Relaxed structures: TaNbC2

A uniaxial stress strained TaNbC2 along [11-20]. Positive strain is tensile. The atoms and the rest of the lattice relaxed, so that the only stress is the imposed one.

TaNbC2 (P-6m2), +1% uniaxial strain along [11-20], relaxed in PBE (VASP):
{"group": "Amm2", "cell": {"a": 4.433, "b": 3.746, "c": 6.355}, "sites": [["C", "2a", 0, 0, 0.6688], ["C", "2b", 0.5, 0, 0.3311], ["Nb", "2b", 0.5, 0, 0.6685], ["Ta", "2a", 0, 0, 0.3316]]}

TaNbC2 (P-6m2), +2% uniaxial strain along [11-20], relaxed in PBE (VASP):
{"group": "Amm2", "cell": {"a": 4.433, "b": 3.783, "c": 6.301}, "sites": [["C", "2a", 0, 0, 0.6701], ["C", "2b", 0.5, 0, 0.3298], ["Nb", "2b", 0.5, 0, 0.6698], ["Ta", "2a", 0, 0, 0.3303]]}

TaNbC2 (P-6m2), +3% uniaxial strain along [11-20], relaxed in PBE (VASP):
{"group": "Amm2", "cell": {"a": 4.432, "b": 3.82, "c": 6.249}, "sites": [["C", "2a", 0, 0, 0.6713], ["C", "2b", 0.5, 0, 0.3286], ["Nb", "2b", 0.5, 0, 0.6711], ["Ta", "2a", 0, 0, 0.329]]}

TaNbC2 (P-6m2), +3% uniaxial strain along [11-20], other dimensions held, relaxed in PBE (VASP):
{"group": "Amm2", "cell": {"a": 4.432, "b": 3.82, "c": 6.425}, "sites": [["C", "2a", 0, 0, 0.6693], ["C", "2b", 0.5, 0, 0.3306], ["Nb", "2b", 0.5, 0, 0.6689], ["Ta", "2a", 0, 0, 0.3311]]}
